Trigonal SrV2Si2O8 from first principles

The starting structure is that of BaAl2Si2O8 (P-3), with Al replaced by V, and Ba replaced by Sr.

VASP relaxed the atoms and the lattice in PBE+U, with PBE PAW potentials (O, Si, V_pv, Sr_sv), a 520 eV cutoff, Gaussian smearing of 0.05 eV, U = 3.25 eV on V d and 5×5×3 k-points along the computed cell's own vectors. r2SCAN was run once at that geometry, with no U, from the same starting spins. The spins are collinear and spin–orbit coupling is left out, so no moment has an orbital part. An atom's moment is the part within a sphere round it, so the atoms' moments needn't add up to the cell's. In a test, such moments on V to Ni lay typically 0.2 to 0.4 μB from measured ordered moments. In a test, a search of spin orders like the one below ended with antiparallel spins for three in four known antiferromagnets, and with parallel ones for seven in eight ferromagnets.

Computing times, on virtual CPUs of a shared server
Method | k-points | Work | Runs | Total CPU time
PBE+U (VASP) | 5×5×3 | 1 cell of 13 atoms, relaxed | 5 | 74 min
r2SCAN (VASP) | 5×5×3 | 1 cell of 13 atoms, fixed geometry | 1 | 13 min
A total includes any relaxation, mostly from another method's geometry, and further runs for band edges, spin states, other properties or references, whose cells and meshes can differ.

The PBE+U formation energy is against the pure elements, each relaxed by the same method but with no U on V. It includes the fitted corrections of Wang et al. (2021) that the Materials Project uses: −0.687 eV for each O and −1.700 eV for each V. In a test on known compounds, such values lay typically 0.05 eV per atom from measured enthalpies, and over 0.18 in one case of ten. It doesn't show whether the crystal is stable against other compounds.

The crystal is trigonal, P-3 (No. 147), with a = 5.382 Å, c = 7.953 Å. These and the sites are of the conventional cell, and the computed one has 13 atoms.

Element | Site | Position | Spin moment in PBE+U (μB) | Spin moment in r2SCAN (μB)
O | 2d | 2/3, 1/3, 0.4690 | 0.00 | 0.00
O | 6g | 0.4001, 0.0259, 0.1948 | 0.00 | 0.00
Si | 2d | 2/3, 1/3, 0.2655 | 0.01 | 0.01
V | 2d | 1/3, 2/3, 0.2965 | 1.88 | 1.83
Sr | 1a | 0, 0, 0 | 0.00 | 0.00

Property | Method and value
Net spin moment of the 13-atom cell | PBE+U gives 4.00 μB, r2SCAN gives 4.00 μB
Formation energy | PBE+U gives −2.985 eV/atom
Volume | PBE+U gives 15.35 Å³ per atom

In PBE+U the state given has parallel spins, and a gap at the computed k-points. Its spins started with sizes of 3 μB on V. The crystal was first relaxed from a start with parallel spins, and two other patterns of signs were then tried at that geometry. The first state is the one given. The nearest other had antiparallel spins that cancel, and lay within 1 meV per atom of V of it, above or below. So small a difference leaves the true order open. The relaxation kept the symmetry of the atoms and their starting spins. Any distortions of under 0.02 Å were then averaged out.